Nb4As3P (Cm)

The starting structure is that of NbAs (I4_1md), with 1/4 of the As replaced by P in one ordered arrangement.

We optimised the atoms and lattice with plane-wave r2SCAN in our DFT code, keeping the symmetry. For comparison we relaxed it with PBEsol (our DFT code) and the machine-learned potential PET-OMAD-S.

Computing times, on virtual CPUs of a shared Intel Xeon (Granite Rapids) server
Method | k-points | One run
r2SCAN (our DFT code) | 11×11×6 | 2 min on 8 CPUs
r2SCAN (VASP) | 11×11×6 | not given
PBEsol (our DFT code) | 11×11×6 | 1.8 min on 4 CPUs
r2SCAN (our DFT code, second run) | 11×11×6 | 2.2 min on 2 CPUs
PET-OMAD-S | n/a | under 1 s on 1 CPU
One run is the wall time to compute the 8-atom cell from scratch, at fixed geometry with those k-points, plus any analysis of its bands, orbitals and charges, which differs between methods.

The formation energy's elemental references include orthorhombic P. The density of states is a broadened average over interpolated bands, and can be 20% or more from the value at the Fermi level itself.

Property | Method and value
Formation energy (eV/atom) | r2SCAN gives −0.874, PBEsol gives −0.841, PET-OMAD-S gives −0.832
Volume per atom (Å³) | r2SCAN gives 17.17, PBEsol gives 16.74, PET-OMAD-S gives 16.80
Bulk modulus (GPa) | PET-OMAD-S gives 161
Density of states at E_F (states/eV per atom) | r2SCAN gives 0.14, PBEsol gives 0.16

It has no band gap in r2SCAN, and the states at the Fermi level are mainly Nb d.

At 0 K, PET-OMAD-S finds no imaginary vibration in a supercell of 64 atoms.

data_Nb4As3P
_symmetry_space_group_name_H-M 'Cm'
_symmetry_Int_Tables_number 8
_cell_length_a 12.174
_cell_length_b 3.435
_cell_length_c 6.846
_cell_angle_alpha 90
_cell_angle_beta 106.31
_cell_angle_gamma 90
loop_
_atom_site_label
_atom_site_fract_x
_atom_site_fract_y
_atom_site_fract_z
P1 0.6655 0 0.0828
As1 0.9181 0 0.4583
As2 0.9164 0 0.959
As3 0.6692 0 0.5845
Nb1 0.5025 0 0.2479
Nb2 0.2478 0 0.3642
Nb3 0.5017 0 0.7543
Nb4 0.2468 0 0.8829